Relaxed structures: W3MoS4Te4

In W3MoS4Te4, one S atom in 8 (site 2 of 4) was replaced by P, As or Br. All runs used one cell of 24 atoms, in which the atoms and the lattice relaxed.

W3MoS4Te4 (Pm), relaxed in PBE+D3(BJ):
{"group": "Pm", "cell": {"a": 6.097, "b": 3.272, "c": 12.955, "beta": 90.07}, "sites": [["Mo", "1a", 0.0287, 0, 0.9689], ["S", "1a", 0.0739, 0, 0.3783], ["S", "1a", 0.7272, 0, 0.5978], ["S", "1b", 0.2335, 0.5, 0.6413], ["S", "1b", 0.9216, 0.5, 0.8446], ["Te", "1a", 0.4192, 0, 0.8544], ["Te", "1a", 0.7749, 0, 0.1416], ["Te", "1b", 0.2813, 0.5, 0.0983], ["Te", "1b", 0.5773, 0.5, 0.38], ["W", "1a", 0.3338, 0, 0.5164], ["W", "1b", 0.6677, 0.5, 0.9851], ["W", "1b", 0.961, 0.5, 0.5028]]}

P substituting for S (site 2 of 4) in W3MoS4Te4 (Pm), 1 in 8, relaxed in r2SCAN+D3(BJ):
24
Lattice="0 -6.6174 0 6.1181 -3.3087 -0.0755 -0.1569 3.3087 13.1219" pbc="T T T"
W 2.092 -4.963 0.248
W 2.082 -1.654 0.234
Mo 6.024 -6.627 0.398
Mo 6.024 -3.299 0.398
Te 3.635 -6.61 1.892
Te 3.635 -3.316 1.892
S 0.557 -4.963 2.074
S 0.55 -1.654 2.059
P 4.485 -4.963 4.599
S 4.497 -1.654 4.644
S 1.496 -3.309 5.221
S 1.496 0 5.221
W 3.925 -6.605 6.229
W 3.925 -3.322 6.229
W 0.085 -4.963 6.448
W 0.102 -1.654 6.432
S 5.56 -6.613 7.967
Te 2.466 -4.963 8.014
S 5.56 -3.313 7.967
Te 2.481 -1.654 8.02
Te 1.279 -3.304 11.359
Te 1.279 -0.005 11.359
Te 4.29 -4.963 11.892
Te 4.292 -1.654 11.894

P substituting for S (site 2 of 4) in W3MoS4Te4 (Pm), 1 in 8, relaxed in PBE+D3(BJ):
24
Lattice="0 -6.5704 0 6.1046 -3.2852 -0.0682 -0.1459 3.2852 12.7334" pbc="T T T"
W 2.091 -4.928 0.225
W 2.08 -1.643 0.213
Mo 6.002 -6.578 0.387
Mo 6.002 -3.277 0.387
Te 3.633 -6.56 1.876
Te 3.633 -3.295 1.876
S 0.56 -4.928 2.064
S 0.549 -1.643 2.053
P 4.49 -4.928 4.412
S 4.506 -1.643 4.466
S 1.516 -3.286 5.041
S 1.516 0 5.041
W 3.914 -6.559 6.058
W 3.914 -3.297 6.058
W 0.103 -4.928 6.276
W 0.117 -1.643 6.261
S 5.541 -6.566 7.814
Te 2.463 -4.928 7.846
S 5.541 -3.29 7.814
Te 2.476 -1.643 7.85
Te 1.272 -3.28 10.934
Te 1.272 -0.005 10.934
Te 4.287 -4.928 11.468
Te 4.29 -1.643 11.468

As substituting for S (site 2 of 4) in W3MoS4Te4 (Pm), 1 in 8, relaxed in r2SCAN+D3(BJ):
24
Lattice="0 -6.62 0 6.1184 -3.31 -0.0435 -0.0912 3.31 13.2361" pbc="T T T"
W 2.077 -4.965 0.239
W 2.06 -1.655 0.21
Mo 6.005 -6.634 0.406
Mo 6.005 -3.296 0.406
Te 3.606 -6.626 1.887
Te 3.606 -3.304 1.887
S 0.527 -1.655 2.032
S 0.531 -4.965 2.057
As 4.54 -4.965 4.573
S 4.559 -1.655 4.75
S 1.552 -3.305 5.333
S 1.552 -0.005 5.333
W 3.981 -6.62 6.346
W 3.981 -3.31 6.346
W 0.136 -4.965 6.542
W 0.154 -1.655 6.538
S 5.607 -6.619 8.095
Te 2.513 -4.965 8.116
S 5.607 -3.311 8.095
Te 2.528 -1.655 8.127
Te 1.337 -3.301 11.454
Te 1.337 -0.009 11.454
Te 4.347 -4.965 12
Te 4.348 -1.655 12.01

As substituting for S (site 2 of 4) in W3MoS4Te4 (Pm), 1 in 8, relaxed in PBE+D3(BJ):
24
Lattice="0 -6.575 0 6.1035 -3.2875 -0.0377 -0.0811 3.2875 12.8579" pbc="T T T"
W 2.073 -4.931 0.219
W 2.053 -1.644 0.187
Mo 5.978 -6.59 0.395
Mo 5.978 -3.272 0.395
Te 3.597 -6.582 1.872
Te 3.597 -3.281 1.872
S 0.523 -1.644 2.024
S 0.531 -4.931 2.05
As 4.552 -4.931 4.39
S 4.568 -1.644 4.574
S 1.575 -3.283 5.154
S 1.575 -0.005 5.154
W 3.97 -6.575 6.179
W 3.97 -3.287 6.179
W 0.156 -4.931 6.373
W 0.173 -1.644 6.375
S 5.59 -6.575 7.945
S 5.59 -3.287 7.945
Te 2.512 -4.931 7.951
Te 2.529 -1.644 7.963
Te 1.325 -3.277 11.04
Te 1.325 -0.01 11.04
Te 4.338 -4.931 11.586
Te 4.34 -1.644 11.596

Br substituting for S (site 2 of 4) in W3MoS4Te4 (Pm), 1 in 8, relaxed in r2SCAN+D3(BJ):
24
Lattice="0 -6.6382 0 6.0823 -3.3191 0.0076 0.0145 3.3191 13.6417" pbc="T T T"
W 1.99 -4.979 0.157
W 1.99 -1.66 0.158
Mo 5.893 -6.641 0.371
Mo 5.893 -3.316 0.371
Te 3.495 -6.643 1.847
Te 3.495 -3.315 1.847
S 0.438 -4.979 1.967
S 0.434 -1.66 1.964
Br 4.608 -4.979 4.905
S 4.782 -1.66 5.002
S 1.673 -3.27 5.62
S 1.673 -0.049 5.62
W 4.085 -6.783 6.693
W 4.085 -3.175 6.693
W 0.275 -4.979 6.836
W 0.251 -1.66 6.854
Te 2.627 -4.979 8.406
S 5.668 -6.654 8.452
S 5.668 -3.303 8.452
Te 2.597 -1.66 8.473
Te 1.385 -3.32 11.788
Te 1.385 0.001 11.788
Te 4.374 -4.979 12.357
Te 4.374 -1.66 12.36

Br substituting for S (site 2 of 4) in W3MoS4Te4 (Pm), 1 in 8, relaxed in PBE+D3(BJ):
24
Lattice="0 -6.5825 0 6.079 -3.2913 0.0081 0.0161 3.2913 13.2425" pbc="T T T"
W 1.994 -4.937 0.142
W 1.994 -1.646 0.138
Mo 5.883 -6.587 0.359
Mo 5.883 -3.287 0.359
Te 3.5 -6.59 1.836
Te 3.5 -3.284 1.836
S 0.446 -4.937 1.966
S 0.446 -1.646 1.958
Br 4.642 -4.937 4.704
S 4.773 -1.646 4.817
S 1.688 -3.255 5.428
S 1.688 -0.037 5.428
W 4.067 -6.7 6.502
W 4.067 -3.174 6.502
W 0.286 -4.937 6.652
W 0.269 -1.646 6.666
Te 2.622 -4.937 8.23
S 5.647 -6.597 8.277
S 5.647 -3.277 8.277
Te 2.595 -1.646 8.284
Te 1.368 -3.292 11.357
Te 1.368 0 11.357
Te 4.37 -4.937 11.92
Te 4.369 -1.646 11.926
